Relaxed structures: Hf3Zr6Ti3Fe2Se4

Hydrostatic pressure was applied to Hf3Zr6Ti3Fe2Se4. The atoms and the lattice relaxed at each pressure.

Hf3Zr6Ti3Fe2Se4 (P31m), relaxed in HSE06:
{"group": "P31m", "cell": {"a": 7.404, "c": 6.889}, "sites": [["Fe", "1a", 0, 0, 0.5192], ["Fe", "1a", 0, 0, 0.9812], ["Hf", "3c", 0, 0.2401, 0.2586], ["Se", "2b", "1/3", "2/3", 0.2563], ["Se", "2b", "1/3", "2/3", 0.7438], ["Ti", "3c", 0, 0.5884, 0.4969], ["Zr", "3c", 0, 0.255, 0.7424], ["Zr", "3c", 0, 0.586, 0.002]]}

Hf3Zr6Ti3Fe2Se4 (P31m), at 1.5 GPa, relaxed in r2SCAN:
{"group": "P31m", "cell": {"a": 7.394, "c": 6.896}, "sites": [["Fe", "1a", 0, 0, 0.5126], ["Fe", "1a", 0, 0, 0.9884], ["Hf", "3c", 0, 0.2428, 0.2577], ["Se", "2b", "1/3", "2/3", 0.257], ["Se", "2b", "1/3", "2/3", 0.7434], ["Ti", "3c", 0, 0.5892, 0.4978], ["Zr", "3c", 0, 0.2537, 0.7423], ["Zr", "3c", 0, 0.5864, 0.0016]]}

Hf3Zr6Ti3Fe2Se4 (P31m), at 1.5 GPa, relaxed in PBEsol:
{"group": "P31m", "cell": {"a": 7.333, "c": 6.808}, "sites": [["Fe", "1a", 0, 0, 0.0081], ["Fe", "1a", 0, 0, 0.4907], ["Hf", "3c", 0, 0.7547, 0.7426], ["Se", "2b", "1/3", "2/3", 0.2572], ["Se", "2b", "1/3", "2/3", 0.7429], ["Ti", "3c", 0, 0.4109, 0.5011], ["Zr", "3c", 0, 0.4137, 0.9991], ["Zr", "3c", 0, 0.7464, 0.2575]]}

Hf3Zr6Ti3Fe2Se4 (P31m), at 1.5 GPa, relaxed in r2SCAN+rVV10:
{"group": "P31m", "cell": {"a": 7.373, "c": 6.869}, "sites": [["Fe", "1a", 0, 0, 0.0117], ["Fe", "1a", 0, 0, 0.4872], ["Hf", "3c", 0, 0.7569, 0.7424], ["Se", "2b", "1/3", "2/3", 0.2569], ["Se", "2b", "1/3", "2/3", 0.7429], ["Ti", "3c", 0, 0.4108, 0.5021], ["Zr", "3c", 0, 0.4136, 0.9984], ["Zr", "3c", 0, 0.7459, 0.2576]]}

Hf3Zr6Ti3Fe2Se4 (P31m), at 1.5 GPa, relaxed in HSE06:
{"group": "P31m", "cell": {"a": 7.378, "c": 6.863}, "sites": [["Fe", "1a", 0, 0, 0.5188], ["Fe", "1a", 0, 0, 0.9817], ["Hf", "3c", 0, 0.2407, 0.2585], ["Se", "2b", "1/3", "2/3", 0.2565], ["Se", "2b", "1/3", "2/3", 0.7435], ["Ti", "3c", 0, 0.5884, 0.4972], ["Zr", "3c", 0, 0.2551, 0.7424], ["Zr", "3c", 0, 0.586, 0.0018]]}

Hf3Zr6Ti3Fe2Se4 (P31m), at 3 GPa, relaxed in r2SCAN:
{"group": "P31m", "cell": {"a": 7.368, "c": 6.87}, "sites": [["Fe", "1a", 0, 0, 0.0114], ["Fe", "1a", 0, 0, 0.4875], ["Hf", "3c", 0, 0.7568, 0.7423], ["Se", "2b", "1/3", "2/3", 0.2569], ["Se", "2b", "1/3", "2/3", 0.7429], ["Ti", "3c", 0, 0.4109, 0.502], ["Zr", "3c", 0, 0.4137, 0.9985], ["Zr", "3c", 0, 0.7461, 0.2577]]}

Hf3Zr6Ti3Fe2Se4 (P31m), at 3 GPa, relaxed in PBEsol:
{"group": "P31m", "cell": {"a": 7.308, "c": 6.783}, "sites": [["Fe", "1a", 0, 0, 0.5094], ["Fe", "1a", 0, 0, 0.9918], ["Hf", "3c", 0, 0.2456, 0.2574], ["Se", "2b", "1/3", "2/3", 0.2573], ["Se", "2b", "1/3", "2/3", 0.7426], ["Ti", "3c", 0, 0.589, 0.499], ["Zr", "3c", 0, 0.2539, 0.7425], ["Zr", "3c", 0, 0.5862, 0.0008]]}

Hf3Zr6Ti3Fe2Se4 (P31m), at 3 GPa, relaxed in r2SCAN+rVV10:
{"group": "P31m", "cell": {"a": 7.348, "c": 6.844}, "sites": [["Fe", "1a", 0, 0, 0.5128], ["Fe", "1a", 0, 0, 0.9884], ["Hf", "3c", 0, 0.2434, 0.2576], ["Se", "2b", "1/3", "2/3", 0.2572], ["Se", "2b", "1/3", "2/3", 0.7429], ["Ti", "3c", 0, 0.5891, 0.4981], ["Zr", "3c", 0, 0.2543, 0.7424], ["Zr", "3c", 0, 0.5864, 0.0014]]}

Hf3Zr6Ti3Fe2Se4 (P31m), at 3 GPa, relaxed in HSE06:
{"group": "P31m", "cell": {"a": 7.353, "c": 6.838}, "sites": [["Fe", "1a", 0, 0, 0.5187], ["Fe", "1a", 0, 0, 0.9819], ["Hf", "3c", 0, 0.2411, 0.2584], ["Se", "2b", "1/3", "2/3", 0.2566], ["Se", "2b", "1/3", "2/3", 0.7433], ["Ti", "3c", 0, 0.5883, 0.4974], ["Zr", "3c", 0, 0.2553, 0.7425], ["Zr", "3c", 0, 0.586, 0.0016]]}

Hf3Zr6Ti3Fe2Se4 (P31m), at 6 GPa, relaxed in r2SCAN:
{"group": "P31m", "cell": {"a": 7.32, "c": 6.822}, "sites": [["Fe", "1a", 0, 0, 0.0113], ["Fe", "1a", 0, 0, 0.4875], ["Hf", "3c", 0, 0.756, 0.7424], ["Se", "2b", "1/3", "2/3", 0.2574], ["Se", "2b", "1/3", "2/3", 0.7426], ["Ti", "3c", 0, 0.4111, 0.5017], ["Zr", "3c", 0, 0.4138, 0.9987], ["Zr", "3c", 0, 0.7456, 0.2576]]}

Hf3Zr6Ti3Fe2Se4 (P31m), at 6 GPa, relaxed in PBEsol:
{"group": "P31m", "cell": {"a": 7.261, "c": 6.737}, "sites": [["Fe", "1a", 0, 0, 0.0083], ["Fe", "1a", 0, 0, 0.4904], ["Hf", "3c", 0, 0.2463, 0.7426], ["Se", "2b", "1/3", "2/3", 0.2579], ["Se", "2b", "1/3", "2/3", 0.7424], ["Ti", "3c", 0, 0.5888, 0.5009], ["Zr", "3c", 0, 0.2544, 0.2574], ["Zr", "3c", 0, 0.5862, 0.9994]]}

Hf3Zr6Ti3Fe2Se4 (P31m), at 6 GPa, relaxed in r2SCAN+rVV10:
{"group": "P31m", "cell": {"a": 7.301, "c": 6.797}, "sites": [["Fe", "1a", 0, 0, 0.0116], ["Fe", "1a", 0, 0, 0.4871], ["Hf", "3c", 0, 0.7559, 0.7424], ["Se", "2b", "1/3", "2/3", 0.2575], ["Se", "2b", "1/3", "2/3", 0.7425], ["Ti", "3c", 0, 0.4111, 0.5016], ["Zr", "3c", 0, 0.4137, 0.9988], ["Zr", "3c", 0, 0.7452, 0.2575]]}

Hf3Zr6Ti3Fe2Se4 (P31m), at 6 GPa, relaxed in HSE06:
{"group": "P31m", "cell": {"a": 7.306, "c": 6.791}, "sites": [["Fe", "1a", 0, 0, 0.0178], ["Fe", "1a", 0, 0, 0.4814], ["Hf", "3c", 0, 0.7582, 0.7417], ["Se", "2b", "1/3", "2/3", 0.2572], ["Se", "2b", "1/3", "2/3", 0.7431], ["Ti", "3c", 0, 0.4119, 0.5023], ["Zr", "3c", 0, 0.4141, 0.9987], ["Zr", "3c", 0, 0.7443, 0.2574]]}
